Relaxed structures: Ta2N

The amount of Ga in Ta2N was varied, by putting it in place of one Ta atom in cells of 27 and 9 atoms. In each cell the atoms and the lattice relaxed.

Ga substituting for Ta in Ta2N (P-31m), 5.56% Ga, relaxed in r2SCAN:
27
Lattice="-5.3357 0 -4.9586 2.611 4.5928 -4.8976 2.611 -4.5928 -4.8976" pbc="T T T"
Ta -1.86 -3.061 -11.051
Ta -1.831 0 -11.058
Ta 3.4 0 -11.112
Ta -1.86 3.061 -11.051
Ta 0.821 -1.533 -11.045
Ta 0.821 1.533 -11.045
N 5.073 0 -9.924
N -0.062 0 -9.83
Ta -0.942 -1.527 -8.62
Ta 1.709 0 -8.608
Ta -0.942 1.527 -8.62
N -2.707 -1.544 -7.396
N -2.707 1.544 -7.396
N -0.029 -2.947 -7.327
N 2.609 -1.524 -7.349
N 2.609 1.524 -7.349
N -0.029 2.947 -7.327
Ta 0.856 -1.502 -6.081
Ta -1.823 0 -6.119
Ta 0.856 1.502 -6.081
N -0.042 0 -4.863
Ga -3.539 0 -3.889
Ta 1.747 -3.083 -3.718
Ta -0.933 -1.542 -3.675
Ta 1.736 0 -3.668
Ta -0.933 1.542 -3.675
Ta 1.747 3.083 -3.718

Ga substituting for Ta in Ta2N (P-31m), 5.56% Ga, relaxed in PBEsol:
27
Lattice="-5.3111 0 -4.9392 2.5996 4.5661 -4.8792 2.5996 -4.5661 -4.8792" pbc="T T T"
Ta 3.381 0 -11.061
Ta -1.852 -3.044 -11.01
Ta 0.816 -1.523 -11.009
Ta -1.822 0 -11.018
Ta 0.816 1.523 -11.009
Ta -1.852 3.044 -11.01
N 5.054 0 -9.876
N -0.06 0 -9.794
Ta -0.936 -1.517 -8.582
Ta 1.7 0 -8.572
Ta -0.936 1.517 -8.582
N -2.696 -1.531 -7.365
N -2.696 1.531 -7.365
N -0.03 -2.943 -7.305
N 2.598 -1.516 -7.319
N 2.598 1.516 -7.319
N -0.03 2.943 -7.305
Ta 0.852 -1.494 -6.065
Ta -1.811 0 -6.101
Ta 0.852 1.494 -6.065
N -0.042 0 -4.851
Ga -3.522 0 -3.873
Ta 1.741 -3.062 -3.696
Ta -0.924 -1.534 -3.662
Ta 1.725 0 -3.654
Ta -0.924 1.534 -3.662
Ta 1.741 3.062 -3.696

Ga substituting for Ta in Ta2N (P-31m), 5.56% Ga, relaxed in r2SCAN+SOC:
27
Lattice="-5.3311 0 -4.9554 2.6095 4.5918 -4.8954 2.6095 -4.5918 -4.8954" pbc="T T T"
Ta -1.829 0 -11.054
Ta 3.399 0 -11.107
Ta -1.857 -3.06 -11.044
Ta 0.821 -1.532 -11.04
Ta 0.821 1.532 -11.04
Ta -1.857 3.06 -11.044
N 5.07 0 -9.918
N -0.06 0 -9.827
Ta -0.94 -1.525 -8.616
Ta 1.709 0 -8.604
Ta -0.94 1.525 -8.616
N -2.704 -1.544 -7.392
N -2.704 1.544 -7.392
N -0.027 -2.946 -7.324
N 2.607 -1.524 -7.345
N 2.607 1.524 -7.345
N -0.027 2.946 -7.324
Ta 0.856 -1.502 -6.078
Ta -1.823 0 -6.115
Ta 0.856 1.502 -6.078
N -0.042 0 -4.86
Ga -3.538 0 -3.884
Ta 1.746 -3.081 -3.715
Ta -0.931 -1.542 -3.674
Ta 1.733 0 -3.665
Ta -0.931 1.542 -3.674
Ta 1.746 3.081 -3.715

Ga substituting for Ta in Ta2N (P-31m), 5.56% Ga, relaxed in HSE06:
27
Lattice="-5.3218 0 -4.9465 2.6053 4.5831 -4.887 2.6053 -4.5831 -4.887" pbc="T T T"
Ta 3.397 0 -11.092
Ta -1.853 -3.054 -11.029
Ta 0.821 -1.532 -11.017
Ta -1.825 0 -11.031
Ta 0.821 1.532 -11.017
Ta -1.853 3.054 -11.029
N 5.065 0 -9.903
N -0.06 0 -9.804
Ta -0.939 -1.522 -8.595
Ta 1.705 0 -8.585
Ta -0.939 1.522 -8.595
N -2.7 -1.541 -7.379
N -2.7 1.541 -7.379
N -0.03 -2.944 -7.313
N 2.605 -1.52 -7.333
N 2.605 1.52 -7.333
N -0.03 2.944 -7.313
Ta 0.855 -1.5 -6.07
Ta -1.82 0 -6.108
Ta 0.855 1.5 -6.07
N -0.039 0 -4.854
Ga -3.527 0 -3.875
Ta 1.74 -3.074 -3.712
Ta -0.93 -1.538 -3.666
Ta 1.733 0 -3.66
Ta -0.93 1.538 -3.666
Ta 1.74 3.074 -3.712

Ga substituting for Ta in Ta2N (P-31m), 16.7% Ga, relaxed in r2SCAN:
9
Lattice="0.1094 0 4.8627 5.3045 0 0.1173 -2.6522 4.6817 -0.0586" pbc="T T T"
Ga 1.773 0 1.165
Ta -0.857 1.564 1.2
Ta 1.796 3.118 1.259
N 0.121 2.929 2.493
N 2.773 1.753 2.552
Ta 3.592 0 3.609
Ta 1.025 1.523 3.746
Ta -1.627 3.159 3.688
N 5.212 0 4.896

Ga substituting for Ta in Ta2N (P-31m), 16.7% Ga, relaxed in PBEsol:
9
Lattice="0.1223 0 4.843 5.3155 0 0.1306 -2.6577 4.6207 -0.0653" pbc="T T T"
Ga 1.776 0 1.155
Ta -0.845 1.549 1.198
Ta 1.813 3.071 1.263
N 2.78 1.694 2.543
N 0.122 2.926 2.478
Ta 3.605 0 3.636
Ta 1.029 1.505 3.72
Ta -1.629 3.116 3.654
N 5.25 0 4.894

Ga substituting for Ta in Ta2N (P-31m), 16.7% Ga, relaxed in r2SCAN+SOC:
9
Lattice="0.1123 0 4.8616 5.306 0 0.1204 -2.653 4.6759 -0.0602" pbc="T T T"
Ga 1.772 0 1.165
Ta -0.855 1.562 1.199
Ta 1.798 3.114 1.259
N 0.123 2.928 2.492
N 2.776 1.748 2.552
Ta 3.594 0 3.617
Ta 1.027 1.52 3.744
Ta -1.626 3.156 3.684
N 5.218 0 4.897

Ga substituting for Ta in Ta2N (P-31m), 16.7% Ga, relaxed in HSE06:
9
Lattice="0.1001 0 4.8602 5.2759 0 0.1077 -2.6379 4.6791 -0.0538" pbc="T T T"
Ga 1.761 0 1.169
Ta 4.418 1.562 1.308
Ta 1.78 3.117 1.255
N 2.753 1.751 2.544
N 0.115 2.928 2.49
Ta 3.572 0 3.594
Ta 1.012 1.523 3.741
Ta -1.626 3.156 3.688
N 5.181 0 4.889
